Crystal record: LaYP2 (P4/mmm)

LaYP2 was built from LaN (Fm-3m) by replacing 50% of the La by Y in an ordered pattern, then replacing N by P.

How was it computed?
Structure relaxed by r2SCAN in the program VASP. Relaxed separately: PBEsol (VASP) and the machine-learned potential PET-MAD-S 1.6.

Computing times, on virtual CPUs of a shared Intel Xeon server
Method | k-points | One run
r2SCAN (VASP) | 9×9×7 | not given
r2SCAN (GPAW) | 9×9×7 | 2.4 min on 8 CPUs
PBEsol (VASP) | 9×9×7 | not given
PET-MAD-S 1.6 | n/a | under 1 s on 1 CPU
One run is the wall time to compute the 4-atom cell from scratch, at fixed geometry with those k-points, plus any analysis of its bands, orbitals and charges, which differs between methods.

The formation energy's elemental references include orthorhombic P. The density of states is a broadened average over interpolated bands, and can be 20% or more from the value at the Fermi level itself.

Where are the atoms?
The crystal is tetragonal (P4/mmm). Its primitive cell in extended XYZ format, in Å:
4
Lattice="0 -2.9452 -2.9452 0 2.9452 -2.9452 5.8783 0 0" pbc="T T T"
P 2.939 0 0
P 0 0 -2.945
Y 0 0 0
La 2.939 0 -2.945

What does the calculation predict?
Formation energy (eV/atom): r2SCAN gives −1.808, PBEsol gives −1.573, PET-MAD-S 1.6 gives −1.805
Volume per atom (Å³): r2SCAN gives 25.49, PBEsol gives 24.41, PET-MAD-S 1.6 gives 25.41
Bulk modulus (GPa): PET-MAD-S 1.6 gives 78
Density of states at E_F (states/eV per atom): r2SCAN gives 0.05, PBEsol gives 0.11
Shear modulus (GPa): PET-MAD-S 1.6 gives 54
Debye temperature from elasticity (K): PET-MAD-S 1.6 gives 378
Highest phonon at Γ (cm⁻¹): PET-MAD-S 1.6 gives 256

It has no band gap in r2SCAN.

What is known of its stability?
At 0 K, local-orbital LDA in the program CP2K finds no imaginary vibration at the zone centre.